Relaxed structures: Gd2Si2O7

One point defect at a time was put into Gd2Si2O7: O vacancy (site 3 of 4); O vacancy (site 4 of 4); Si vacancy. The perfect cell has 44 atoms. Its lattice was held, and the atoms relaxed.

Gd2Si2O7 (P21/c), spin-polarized, relaxed in PBEsol:
{"group": "P2_1/c", "cell": {"a": 4.715, "b": 10.983, "c": 5.642, "beta": 95.87}, "sites": [["Gd", "4e", 0.3879, 0.1498, 0.5947], ["O", "2a", 0, 0, 0], ["O", "4e", 0.1203, 0.2008, 0.2504], ["O", "4e", 0.2939, 0.5524, 0.1357], ["O", "4e", 0.3735, 0.6832, 0.5393], ["Si", "4e", 0.139, 0.612, 0.357]]}

Gd2Si2O7 (P21/c), spin-polarized, relaxed in r2SCAN:
{"group": "P2_1/c", "cell": {"a": 4.71, "b": 11.029, "c": 5.669, "beta": 95.92}, "sites": [["Gd", "4e", 0.3863, 0.1499, 0.5934], ["O", "2a", 0, 0, 0], ["O", "4e", 0.1178, 0.1999, 0.2469], ["O", "4e", 0.2921, 0.5526, 0.1379], ["O", "4e", 0.3739, 0.6815, 0.5388], ["Si", "4e", 0.1395, 0.6111, 0.3587]]}

A neutral O vacancy (site 3 of 4) in Gd2Si2O7 (P21/c), 44-atom cell, spin-polarized, relaxed in PBEsol:
43
Lattice="-4.1424 0 -5.609 5.2873 0 -5.6158 0 -10.9831 0" pbc="T T T"
Si 0.428 -1.237 -10.428
O 0.42 -7.707 -9.905
O 1.57 -2.23 -9.82
Si 1.609 -6.787 -9.272
O -0.397 -0.59 -9.159
Gd -0.918 -9.342 -8.991
O -0.844 -3.53 -8.644
O 2.632 -7.638 -8.32
O 0.876 -5.618 -8.343
Gd -2.025 -1.655 -7.855
Gd 2.517 -1.642 -7.829
Si 0.141 -4.334 -7.62
O 0.155 -8.807 -7.058
O 1.289 -3.349 -7.01
Si 1.267 -9.898 -6.413
O -0.742 -4.92 -6.367
O 3.991 -4.94 -6.389
Gd 3.45 -7.198 -6.225
Gd -1.197 -7.139 -6.219
O 3.55 -2.003 -5.836
O -1.139 -1.932 -5.775
O -4.108 -0.001 -5.586
O 2.307 -9.003 -5.442
O -2.412 -8.946 -5.436
O 0.277 -10.639 -5.183
Gd -2.326 -3.841 -5.05
Gd 2.369 -3.839 -5.077
O -2.825 -6.049 -4.851
O 1.915 -6.037 -4.891
Si -0.232 -1.151 -4.665
O -0.113 -7.616 -4.28
O 1.014 -2.094 -4.191
Si 1.046 -6.661 -3.652
Gd -1.265 -9.331 -3.505
O -1.162 -0.631 -3.394
O -1.465 -3.442 -2.982
O 0.319 -5.416 -2.865
O 2.011 -7.489 -2.636
O 1.584 -10.431 -2.073
Si -0.441 -4.238 -1.989
O -0.436 -8.823 -1.46
O 0.736 -3.278 -1.379
Si 0.737 -9.766 -0.827

A neutral O vacancy (site 3 of 4) in Gd2Si2O7 (P21/c), 44-atom cell, spin-polarized, relaxed in r2SCAN:
43
Lattice="-4.1341 0 -5.6319 5.2867 0 -5.6464 0 -11.0293 0" pbc="T T T"
Si 0.434 -1.235 -10.489
O 0.435 -7.726 -9.929
O 1.569 -2.227 -9.885
Si 1.614 -6.801 -9.305
O -0.386 -0.595 -9.222
Gd -0.903 -9.381 -9.026
O -0.838 -3.561 -8.68
O 2.637 -7.645 -8.36
O 0.884 -5.632 -8.386
Gd 2.516 -1.645 -7.874
Si 0.145 -4.357 -7.662
O 0.17 -8.854 -7.072
O 1.283 -3.369 -7.061
Si 1.272 -9.941 -6.43
O 4.002 -4.957 -6.434
O -0.727 -4.94 -6.409
Gd -1.188 -7.171 -6.237
Gd 3.458 -7.225 -6.248
O 3.553 -2 -5.866
O -1.134 -1.922 -5.801
O -4.104 -0.005 -5.617
O 2.31 -9.054 -5.47
O -2.406 -9.006 -5.46
O 0.294 -10.696 -5.214
Gd -2.327 -3.857 -5.077
Gd 2.365 -3.853 -5.109
O -2.829 -6.077 -4.861
O 1.906 -6.064 -4.9
Si -0.229 -1.149 -4.697
O -0.101 -7.641 -4.281
O 1.006 -2.095 -4.227
Si 1.048 -6.682 -3.66
Gd -1.258 -9.369 -3.507
O -1.148 -0.639 -3.425
O -1.459 -3.477 -2.995
O 0.318 -5.447 -2.873
O 2.013 -7.504 -2.651
Gd 2.109 -1.663 -2.264
O 1.573 -10.471 -2.073
Si -0.44 -4.267 -2.008
O -0.426 -8.869 -1.446
O 0.728 -3.305 -1.406
Si 0.737 -9.817 -0.823

A neutral O vacancy (site 4 of 4) in Gd2Si2O7 (P21/c), 44-atom cell, spin-polarized, relaxed in PBEsol:
43
Lattice="-4.1424 0 -5.609 5.2873 0 -5.6158 0 -10.9831 0" pbc="T T T"
Si 0.425 -1.204 -10.435
O 0.433 -7.707 -9.811
O 1.567 -2.213 -9.834
Si 1.602 -6.735 -9.222
O -0.447 -0.59 -9.174
Gd -0.93 -9.364 -8.952
O -0.88 -3.48 -8.635
O 0.887 -5.476 -8.443
O 2.605 -7.52 -8.203
Gd 2.616 -1.643 -7.896
O 2.166 -10.393 -7.657
Si 0.126 -4.266 -7.624
O 0.116 -8.788 -7.003
O 1.277 -3.289 -7.005
Si 1.295 -9.755 -6.414
O -0.743 -4.948 -6.401
O 3.983 -4.918 -6.373
Si -3.27 -9.65 -6.287
Gd -1.233 -7.133 -6.19
Gd 3.514 -7.141 -6.134
O 3.558 -1.988 -5.85
O -1.168 -2.038 -5.825
O -4.119 -10.94 -5.579
O 0.571 -0.02 -5.63
O 2.287 -8.966 -5.389
Gd -2.38 -3.857 -5.082
Gd 2.364 -3.83 -5.079
O -2.831 -6.11 -4.868
O 1.851 -6.055 -4.877
Si -0.169 -1.239 -4.812
O -0.174 -7.708 -4.246
O 0.995 -2.204 -4.199
Si 0.993 -6.723 -3.644
O -1.031 -0.569 -3.579
Gd -1.424 -9.347 -3.245
O -1.465 -3.478 -3.025
O 0.246 -5.509 -2.827
O 2.009 -7.496 -2.626
Gd 2.051 -1.626 -2.263
O 1.609 -10.393 -2.017
Si -0.459 -4.268 -2.011
O -0.401 -8.771 -1.378
O 0.715 -3.306 -1.412

A neutral O vacancy (site 4 of 4) in Gd2Si2O7 (P21/c), 44-atom cell, spin-polarized, relaxed in r2SCAN:
43
Lattice="-4.1341 0 -5.6319 5.2867 0 -5.6464 0 -11.0293 0" pbc="T T T"
Si 0.428 -1.204 -10.494
O 1.563 -2.212 -9.9
O 0.447 -7.723 -9.836
Si 1.61 -6.752 -9.255
O -0.429 -0.594 -9.231
Gd -0.913 -9.4 -8.987
O -0.875 -3.514 -8.673
O 0.893 -5.501 -8.477
O 2.611 -7.534 -8.245
Gd 2.613 -1.653 -7.941
O 2.161 -10.435 -7.683
Si 0.128 -4.294 -7.667
O 1.269 -3.313 -7.057
O 0.134 -8.834 -7.017
Si 1.303 -9.805 -6.436
O -0.73 -4.966 -6.441
O 3.994 -4.937 -6.419
Si -3.266 -9.711 -6.309
Gd -1.221 -7.167 -6.208
Gd 3.523 -7.171 -6.158
O 3.554 -1.984 -5.876
O -1.164 -2.026 -5.85
O 0.576 -0.019 -5.657
O -4.118 -10.999 -5.619
O 2.295 -9.024 -5.419
Gd -2.38 -3.871 -5.111
Gd 2.357 -3.847 -5.111
O -2.833 -6.135 -4.872
O 1.843 -6.085 -4.89
Si -0.166 -1.235 -4.844
O -0.159 -7.73 -4.244
O 0.988 -2.203 -4.239
Si 0.998 -6.742 -3.652
O -1.016 -0.574 -3.607
Gd -1.414 -9.387 -3.255
O -1.463 -3.512 -3.035
O 0.252 -5.529 -2.841
O 2.013 -7.508 -2.643
Gd 2.043 -1.634 -2.283
O 1.6 -10.431 -2.02
Si -0.458 -4.294 -2.029
O -0.386 -8.814 -1.363
O 0.705 -3.329 -1.439
